Computed properties of Ca2Rh2Ag (Immm)

Ca2Rh2Ag was modelled from Ca2Rh2Zn (Immm) by replacing Zn by Ag.

Method
We optimised the atoms and lattice with plane-wave r2SCAN, keeping the symmetry. For comparison we relaxed it with the hybrid HSE06, PBEsol and the machine-learned potential PET-OMAD-S.

Computing times, on virtual CPUs of a shared AMD EPYC server
Method | k-points | One run
r2SCAN | 12×12×12 | 2.3 min on 1 CPU
PBEsol | 12×12×12 | 72 s on 1 CPU
r2SCAN+SOC | 12×12×12 | 67 s on 4 CPUs
HSE06 | 10×10×10 | 45 s on 12 CPUs
PET-OMAD-S | n/a | under 1 s on 1 CPU
PBEsol+DMFT (w2dynamics) | 8×8×8 | not given
One run is the wall time to compute the 5-atom cell from scratch, at fixed geometry with those k-points, plus any analysis of its bands, orbitals and charges, which differs between methods. DMFT's k-points and times are for primitive cells, which can have fewer atoms, and one run covers its bands and all the iterations of its loop.

HSE06 tends to make a metal's bands too wide and its moments too large, so a GGA is often nearer to measurement. The density of states is a broadened average over interpolated bands, and can be 20% or more from the value at the Fermi level itself.

Structure
The crystal is orthorhombic (Immm). Its primitive cell in POSCAR format:
Ca2Rh2Ag
1.0
-2.2954 2.6519 4.3129
2.2954 -2.6519 4.3129
2.2954 2.6519 -4.3129
Ca Ag Rh
2 1 2
Direct
0.2987 0.2987 0
0.7013 0.7013 0
0 0.5 0.5
0.2659 0 0.2659
0.7341 0 0.7341

Properties
Property | r2SCAN | HSE06 | PBEsol | PET-OMAD-S
Formation energy (eV/atom) | −0.320 | −0.338 | −0.259 | −0.246
Volume per atom (Å³) | 21.00 | 21.20 | 20.51 | 20.51
Bulk modulus (GPa) | n/a | n/a | 84 | 83
Density of states at E_F (states/eV per atom) | 0.78 | 0.31 | 0.84 | n/a
Shear modulus (GPa) | n/a | n/a | 30 | 32
Debye temperature from elasticity (K) | n/a | n/a | 266 | 271
Highest phonon at Γ (cm⁻¹) | 227 | 233 | 233 | 235

It has no band gap in r2SCAN, and the states at the Fermi level are mainly Rh d. It has none in HSE06 either. Dynamical mean-field theory (PBEsol+DMFT in w2dynamics; U = 4.5 eV and J = 0.67 eV on Rh d) describes the paramagnet at 600 K. Such results depend on U and J. The paramagnet is a Fermi liquid. It has a mass enhancement of 1.3 and no large unscreened d moment.

Stability
At 0 K, r2SCAN finds no imaginary vibration at the zone centre.